Relaxed structures: Mn3Ge

In Mn3Ge, one Ge atom in 6 was replaced by Rh or Re. All runs used one cell of 24 atoms, in which the atoms and the lattice relaxed.

Rh substituting for Ge in Mn3Ge (P63/mmc), 1 in 6, spin-polarized, relaxed in r2SCAN (VASP):
{"group": "R32", "cell": {"a": 9.588, "c": 13.358}, "sites": [["Ge", "6c", 0, 0, 0.3348], ["Ge", "9e", 0, 0.3308, 0.5], ["Mn", "9d", 0, 0.4993, 0], ["Mn", "9e", 0, 0.8358, 0.5], ["Mn", "18f", 0.0008, 0.4974, 0.6673], ["Mn", "18f", 0.0018, 0.8356, 0.8347], ["Rh", "3a", 0, 0, 0]]}

Rh substituting for Ge in Mn3Ge (P63/mmc), 1 in 6, spin-polarized, relaxed in PBEsol (Quantum ESPRESSO):
{"group": "R32", "cell": {"a": 8.779, "c": 12.217}, "sites": [["Ge", "6c", 0, 0, 0.1682], ["Ge", "9d", 0, 0.3351, 0], ["Mn", "9d", 0, 0.8269, 0], ["Mn", "9e", 0, 0.5051, 0.5], ["Mn", "18f", 0.0001, 0.5059, 0.1661], ["Mn", "18f", 0.0006, 0.8277, 0.6642], ["Rh", "3b", 0, 0, 0.5]]}
